Relaxed structures: Cd8S4Se3Te

A uniaxial stress strained Cd8S4Se3Te along [001]. Positive strain is tensile. Indices refer to the conventional cell of the ordered crystal (Pm). The atoms and the rest of the lattice relaxed, so that the only stress is the imposed one.

Cd8S4Se3Te (Pm), -1% uniaxial strain along [001], relaxed in PBE:
{"group": "Pm", "cell": {"a": 7.508, "b": 4.328, "c": 14.209, "beta": 99.76}, "sites": [["Cd", "1a", 0.2408, 0, 0.7442], ["Cd", "1a", 0.5038, 0, 0.5111], ["Cd", "1a", 0.7636, 0, 0.2576], ["Cd", "1a", 0.9822, 0, 0.9816], ["Cd", "1b", 0.001, 0.5, 0.5039], ["Cd", "1b", 0.2448, 0.5, 0.2652], ["Cd", "1b", 0.5111, 0.5, 0.9967], ["Cd", "1b", 0.7551, 0.5, 0.7432], ["S", "1a", 0.1839, 0, 0.5601], ["S", "1a", 0.9305, 0, 0.7998], ["S", "1b", 0.6892, 0.5, 0.5611], ["S", "1b", 0.9359, 0.5, 0.3198], ["Se", "1a", 0.4442, 0, 0.3209], ["Se", "1a", 0.6924, 0, 0.0655], ["Se", "1b", 0.4376, 0.5, 0.8058], ["Te", "1b", 0.1839, 0.5, 0.0636]]}

Cd8S4Se3Te (Pm), +1% uniaxial strain along [001], relaxed in PBE:
{"group": "Pm", "cell": {"a": 7.451, "b": 4.317, "c": 14.496, "beta": 100.42}, "sites": [["Cd", "1a", 0.2403, 0, 0.743], ["Cd", "1a", 0.5027, 0, 0.5101], ["Cd", "1a", 0.7618, 0, 0.2561], ["Cd", "1a", 0.9825, 0, 0.9804], ["Cd", "1b", 0.2435, 0.5, 0.2639], ["Cd", "1b", 0.5111, 0.5, 0.9959], ["Cd", "1b", 0.7542, 0.5, 0.7423], ["Cd", "1b", 0.9997, 0.5, 0.5025], ["S", "1a", 0.184, 0, 0.5612], ["S", "1a", 0.9314, 0, 0.801], ["S", "1b", 0.6898, 0.5, 0.5625], ["S", "1b", 0.9358, 0.5, 0.3206], ["Se", "1a", 0.4446, 0, 0.3222], ["Se", "1a", 0.6947, 0, 0.0662], ["Se", "1b", 0.4386, 0.5, 0.8072], ["Te", "1b", 0.1853, 0.5, 0.0648]]}

Cd8S4Se3Te (Pm), +2% uniaxial strain along [001], relaxed in PBE:
{"group": "Pm", "cell": {"a": 7.424, "b": 4.312, "c": 14.639, "beta": 100.78}, "sites": [["Cd", "1a", 0.2401, 0, 0.7424], ["Cd", "1a", 0.5021, 0, 0.5096], ["Cd", "1a", 0.7609, 0, 0.2555], ["Cd", "1a", 0.9827, 0, 0.9798], ["Cd", "1b", 0.2428, 0.5, 0.2634], ["Cd", "1b", 0.5111, 0.5, 0.9956], ["Cd", "1b", 0.7538, 0.5, 0.7419], ["Cd", "1b", 0.999, 0.5, 0.5019], ["S", "1a", 0.184, 0, 0.5617], ["S", "1a", 0.9319, 0, 0.8016], ["S", "1b", 0.6901, 0.5, 0.5631], ["S", "1b", 0.9357, 0.5, 0.3209], ["Se", "1a", 0.4449, 0, 0.3228], ["Se", "1a", 0.6958, 0, 0.0665], ["Se", "1b", 0.4391, 0.5, 0.8078], ["Te", "1b", 0.186, 0.5, 0.0653]]}

Cd8S4Se3Te (Pm), +2% uniaxial strain along [001], other dimensions held, relaxed in PBE:
{"group": "Pm", "cell": {"a": 7.484, "b": 4.322, "c": 14.639, "beta": 100.28}, "sites": [["Cd", "1a", 0.2402, 0, 0.7427], ["Cd", "1a", 0.5025, 0, 0.5097], ["Cd", "1a", 0.7614, 0, 0.2558], ["Cd", "1a", 0.9825, 0, 0.9803], ["Cd", "1b", 0.2433, 0.5, 0.2634], ["Cd", "1b", 0.5107, 0.5, 0.9957], ["Cd", "1b", 0.754, 0.5, 0.7421], ["Cd", "1b", 0.9995, 0.5, 0.5021], ["S", "1a", 0.1843, 0, 0.5616], ["S", "1a", 0.9318, 0, 0.8016], ["S", "1b", 0.6902, 0.5, 0.563], ["S", "1b", 0.9361, 0.5, 0.3208], ["Se", "1a", 0.4446, 0, 0.3226], ["Se", "1a", 0.6948, 0, 0.0662], ["Se", "1b", 0.4388, 0.5, 0.8075], ["Te", "1b", 0.1853, 0.5, 0.0649]]}
